AlNi2Cu3 (P6/mmm)

AlNi2Cu3 was modelled from MgNi2Cu3 (P6/mmm) by replacing Mg by Al.

We optimised the atoms and lattice with plane-wave r2SCAN in our DFT code, keeping the symmetry. For comparison we relaxed it with the hybrid HSE06 (our DFT code), PBEsol (our DFT code) and the machine-learned potential PET-OMat-S.

Computing times, on virtual CPUs of a shared AMD EPYC server
Method | k-points | One run
r2SCAN (our DFT code) | 9×9×9 | 36 s on 1 CPU
r2SCAN (VASP) | 9×9×9 | not given
PBEsol (our DFT code) | 9×9×9 | 25 s on 1 CPU
r2SCAN+rVV10 (our DFT code) | 9×9×9 | 25 s on 1 CPU
HSE06 (our DFT code) | 7×7×7 | 34 s on 4 CPUs
HSE12s (our DFT code) | 7×7×7 | 36 s on 4 CPUs
PET-OMat-S | n/a | under 1 s on 1 CPU
One run is the wall time to compute the 6-atom cell from scratch, at fixed geometry with those k-points, plus any analysis of its bands, orbitals and charges, which differs between methods.

A machine-learned potential finds that this structure, once disturbed, distorts and gains at least 190 meV per atom. The properties listed below are for a state with no moment on Ni. HSE06 tends to make a metal's bands too wide and its moments too large, so a GGA is often nearer to measurement. The density of states is a broadened average over interpolated bands, and can be 20% or more from the value at the Fermi level itself. A review of the runs doubts the density of states from HSE06 (our DFT code) and HSE12s (our DFT code), as the k-mesh, or the interpolation on it, may be too coarse.

The crystal is hexagonal (P6/mmm). Its primitive cell in JSON:
{"lattice_angstrom": [[4.5948, 0.0, 0.0], [-2.2974, 3.9792, 0.0], [0.0, 0.0, 4.0967]], "species": ["Al", "Ni", "Ni", "Cu", "Cu", "Cu"], "fractional": [[0.0, 0.0, 0.0], [0.3333, 0.6667, 0.0], [0.6667, 0.3333, 0.0], [0.5, 0.0, 0.5], [0.5, 0.5, 0.5], [0.0, 0.5, 0.5]]}

At 0 K, PBEsol finds it unstable, with imaginary vibration at the zone centre (down to 106i cm⁻¹).

Property | Method and value
Formation energy (eV/atom) | r2SCAN gives 0.017, HSE06 gives 0.043, PBEsol gives −0.005, PET-OMat-S gives −0.006
Volume per atom (Å³) | r2SCAN gives 12.48, HSE06 gives 12.76, PBEsol gives 12.40, PET-OMat-S gives 12.86
Bulk modulus (GPa) | HSE06 gives 138, PBEsol gives 161, PET-OMat-S gives 144
Density of states at E_F (states/eV per atom) | r2SCAN gives 0.46, HSE06 gives 0.34, PBEsol gives 0.48
Shear modulus (GPa) | PBEsol gives 62, PET-OMat-S gives 58
Debye temperature from elasticity (K) | PBEsol gives 415, PET-OMat-S gives 402

It has no band gap in r2SCAN. It has none in HSE06 or HSE12s either.